Tetragonal MgCd2Mn3Te6 from first principles

The starting structure is that of CdMnTe2 (P4/mmm), with 1/3 of the Cd replaced by Mg in one ordered arrangement.

How was it computed?
PBEsol: plane-wave DFT (GPAW), gave the structure
MACE-MPA-0: machine-learned potential, relaxed for itself
SCAN: meta-GGA DFT (VASP), at the PBEsol geometry

Computing times, on virtual CPUs of a shared server
Method | k-points | One run
PBEsol (GPAW) | 7×7×2 | 6 min on 8 CPUs
SCAN (VASP) | 7×7×2 | not given
MACE-MPA-0 | n/a | under 1 s on 1 CPU
One run is the wall time to compute the 12-atom cell from scratch, at fixed geometry with those k-points, plus any analysis of its bands, orbitals and charges, which differs between methods.

The formation energy's elemental references include antiferromagnetic fcc Mn. The spins were started parallel, and another order may lie lower.

Where are the atoms?
The crystal is tetragonal (P4/mmm). Its primitive cell in JSON:
{"lattice_angstrom": [[4.1053, 0.0, 0.0], [0.0, 4.1053, 0.0], [0.0, 0.0, 17.6173]], "species": ["Mg", "Mn", "Mn", "Mn", "Cd", "Cd", "Te", "Te", "Te", "Te", "Te", "Te"], "fractional": [[0.0, 0.0, 0.0], [0.5, 0.5, 0.165], [0.5, 0.5, 0.5], [0.5, 0.5, 0.835], [0.0, 0.0, 0.3328], [0.0, 0.0, 0.6672], [0.0, 0.0, 0.1628], [0.5, 0.5, 0.0], [0.0, 0.0, 0.5], [0.5, 0.5, 0.3298], [0.0, 0.0, 0.8372], [0.5, 0.5, 0.6702]]}

What is known of its stability?
At 0 K, MACE-MPA-0 finds no imaginary vibration in a supercell of 48 atoms.

What does the calculation predict?
Formation energy (eV/atom): PBEsol gives −0.140, MACE-MPA-0 gives −0.273
Spin moment per atom (μB): PBEsol gives 1.16, SCAN gives 1.22
Volume per atom (Å³): PBEsol gives 24.74, MACE-MPA-0 gives 26.47
Bulk modulus (GPa): MACE-MPA-0 gives 47

It has no band gap in PBEsol, and the states at the Fermi level are mainly Mn d and Te p.